Relaxed structures: Zr3N2O3

In Zr3N2O3, every N atom was replaced by P, As or Sb. Each began in the structure of Zr3N2O3, and the atoms and the lattice relaxed within its symmetry.

Zr3N2O3 (Cmcm), relaxed in r2SCAN+D3(BJ)-ATM:
{"group": "Cmcm", "cell": {"a": 4.042, "b": 10.623, "c": 10.625}, "sites": [["N", "8f", 0, 0.299, 0.5789], ["O", "4c", 0, 0.2468, 0.25], ["O", "8f", 0, 0.0436, 0.6158], ["Zr", "4c", 0, 0.191, 0.75], ["Zr", "8f", 0, 0.1433, 0.0579]]}

Zr3P2O3 (Cmcm), unstable to distortion according to a learned potential, relaxed in PBEsol:
{"group": "Cmcm", "cell": {"a": 5.064, "b": 10.312, "c": 10.491}, "sites": [["O", "4c", 0, 0.2424, 0.25], ["O", "8f", 0, 0.0517, 0.6165], ["P", "8f", 0, 0.3607, 0.564], ["Zr", "4c", 0, 0.1944, 0.75], ["Zr", "8f", 0, 0.1452, 0.0707]]}

Zr3P2O3 (Cmcm), unstable to distortion according to a learned potential, relaxed in r2SCAN+D3(BJ)-ATM:
{"group": "Cmcm", "cell": {"a": 5.093, "b": 10.44, "c": 10.567}, "sites": [["O", "4c", 0, 0.2414, 0.25], ["O", "8f", 0, 0.0511, 0.6158], ["P", "8f", 0, 0.3555, 0.5661], ["Zr", "4c", 0, 0.1908, 0.75], ["Zr", "8f", 0, 0.1441, 0.0716]]}

Zr3As2O3 (Cmcm), unstable to distortion according to a learned potential, relaxed in PBEsol:
{"group": "Cmcm", "cell": {"a": 5.224, "b": 10.365, "c": 10.506}, "sites": [["As", "8f", 0, 0.37, 0.5622], ["O", "4c", 0, 0.2399, 0.25], ["O", "8f", 0, 0.0512, 0.6168], ["Zr", "4c", 0, 0.1905, 0.75], ["Zr", "8f", 0, 0.1462, 0.0729]]}

Zr3As2O3 (Cmcm), unstable to distortion according to a learned potential, relaxed in r2SCAN+D3(BJ)-ATM:
{"group": "Cmcm", "cell": {"a": 5.254, "b": 10.534, "c": 10.6}, "sites": [["As", "8f", 0, 0.3619, 0.5653], ["O", "4c", 0, 0.2377, 0.25], ["O", "8f", 0, 0.0506, 0.6156], ["Zr", "4c", 0, 0.1859, 0.75], ["Zr", "8f", 0, 0.1445, 0.0735]]}

Zr3Sb2O3 (Cmcm), unstable to distortion according to a learned potential, relaxed in PBEsol:
{"group": "Cmcm", "cell": {"a": 5.674, "b": 10.793, "c": 10.595}, "sites": [["O", "4c", 0, 0.2219, 0.25], ["O", "8f", 0, 0.0482, 0.6155], ["Sb", "8f", 0, 0.3791, 0.5648], ["Zr", "4c", 0, 0.1717, 0.75], ["Zr", "8f", 0, 0.1465, 0.0757]]}

Zr3Sb2O3 (Cmcm), unstable to distortion according to a learned potential, relaxed in r2SCAN+D3(BJ)-ATM:
{"group": "Cmcm", "cell": {"a": 5.757, "b": 11.079, "c": 10.697}, "sites": [["O", "4c", 0, 0.2101, 0.25], ["O", "8f", 0, 0.047, 0.614], ["Sb", "8f", 0, 0.3685, 0.567], ["Zr", "4c", 0, 0.1644, 0.75], ["Zr", "8f", 0, 0.1432, 0.0753]]}
